Computed properties of Y6C3Br4Cl2 (P-1)

Y6C3Br4Cl2 was modelled from Y2CBr2 (R-3m) by replacing 33.3% of the Br by Cl in an ordered pattern.

HSE06+D3: hybrid DFT (VASP), gave the structure
r2SCAN+D3(BJ): meta-GGA DFT (VASP), relaxed for itself
PET-MAD-S 1.6+D3(BJ): machine-learned potential, relaxed for itself

Computing times, on virtual CPUs of a shared Intel Xeon server
Method | k-points | One run
HSE06+D3 (VASP) | 3×3×2 | 25 min on 16 CPUs
r2SCAN+D3(BJ) (VASP) | 5×5×3 | 3.4 min on 12 CPUs
PET-MAD-S 1.6+D3(BJ) | n/a | under 1 s on 1 CPU
One run is the wall time to compute the 15-atom cell from scratch, at fixed geometry with those k-points, plus any analysis of its bands, orbitals and charges, which differs between methods. Semilocal runs correct the energies, forces and stresses of HSE06+D3 (VASP) for a coarse k-mesh, and a single run's time leaves them out.

The formation energy's elemental references include the Br2 molecule and diamond-cubic C. HSE06+D3 (VASP): In tests on layered crystals, this functional mostly had a layer's own lattice within 1%, but put the layers 2 to 3% too far apart. The HSE06+D3 k-mesh is coarse, which can put its gap about 0.05 eV off.

The crystal is triclinic (P-1). Its primitive cell in extended XYZ format, in Å:
15
Lattice="-5.5852 -3.2234 -0.0253 5.5852 -3.2234 -0.0224 1.8642 1.1446 9.7673" pbc="T T T"
C 1.865 -5.302 9.719
C 1.862 -3.223 -0.023
C -1.862 -3.224 -0.023
Cl 5.587 -3.132 6.694
Cl 0.001 -2.17 3.026
Br 1.86 -3.13 6.484
Br -1.852 -3.128 6.483
Br -3.731 -2.175 3.235
Br 3.727 -2.172 3.236
Y 0 -4.296 1.292
Y 1.853 -1.09 1.317
Y -1.853 -1.091 1.326
Y 0.003 -4.23 8.403
Y 1.856 -0.988 8.417
Y 3.735 -4.212 8.404

Property | Method and value
Band gap (eV) | HSE06+D3 gives 1.65, r2SCAN+D3(BJ) gives 1.20
Formation energy (eV/atom) | r2SCAN+D3(BJ) gives −1.776, PET-MAD-S 1.6+D3(BJ) gives −1.766
Volume per atom (Å³) | HSE06+D3 gives 23.42, r2SCAN+D3(BJ) gives 23.10, PET-MAD-S 1.6+D3(BJ) gives 23.18
Bulk modulus (GPa) | PET-MAD-S 1.6+D3(BJ) gives 35

In HSE06+D3 the valence edge is mainly C p and Y d.

At 0 K, PET-MAD-S 1.6+D3(BJ) finds no imaginary vibration in a supercell of 60 atoms.